Relaxed structures: TiWMoC2

In TiWMoC2, every Mo atom was replaced by V, Zr or Nb. Each began in the structure of TiWMoC2, and the atoms and the lattice relaxed within its symmetry.

TiWVC2 (R3m), relaxed in PBEsol (VASP):
{"group": "R3m", "cell": {"a": 2.99, "c": 21.147}, "sites": [["C", "3a", 0, 0, 0.3897], ["C", "3a", 0, 0, 0.6103], ["Ti", "3a", 0, 0, 0.2224], ["V", "3a", 0, 0, 0], ["W", "3a", 0, 0, 0.7776]]}

TiWZrC2 (R3m), relaxed in PBEsol (VASP):
{"group": "R3m", "cell": {"a": 3.113, "c": 22.44}, "sites": [["C", "3a", 0, 0, 0.3977], ["C", "3a", 0, 0, 0.6018], ["Ti", "3a", 0, 0, 0.2195], ["W", "3a", 0, 0, 0.7808], ["Zr", "3a", 0, 0, 0.0002]]}

TiWNbC2 (R3m), relaxed in PBEsol (VASP):
{"group": "R3m", "cell": {"a": 3.077, "c": 21.755}, "sites": [["C", "3a", 0, 0, 0.3951], ["C", "3a", 0, 0, 0.6055], ["Nb", "3a", 0, 0, 0.0001], ["Ti", "3a", 0, 0, 0.2201], ["W", "3a", 0, 0, 0.779]]}

TiWNbC2 (R3m), held on the lattice of TiWMoC2, relaxed in r2SCAN (VASP):
{"group": "R3m", "cell": {"a": 3.023, "c": 22.13}, "sites": [["C", "3a", 0, 0, 0.3949], ["C", "3a", 0, 0, 0.6056], ["Nb", "3a", 0, 0, 0.9998], ["Ti", "3a", 0, 0, 0.2194], ["W", "3a", 0, 0, 0.7804]]}

TiWNbC2 (R3m), held on the lattice of TiWMoC2, relaxed in PBEsol (VASP):
{"group": "R3m", "cell": {"a": 3.0, "c": 22.022}, "sites": [["C", "3a", 0, 0, 0.3946], ["C", "3a", 0, 0, 0.6053], ["Nb", "3a", 0, 0, 0.0003], ["Ti", "3a", 0, 0, 0.7804], ["W", "3a", 0, 0, 0.2194]]}
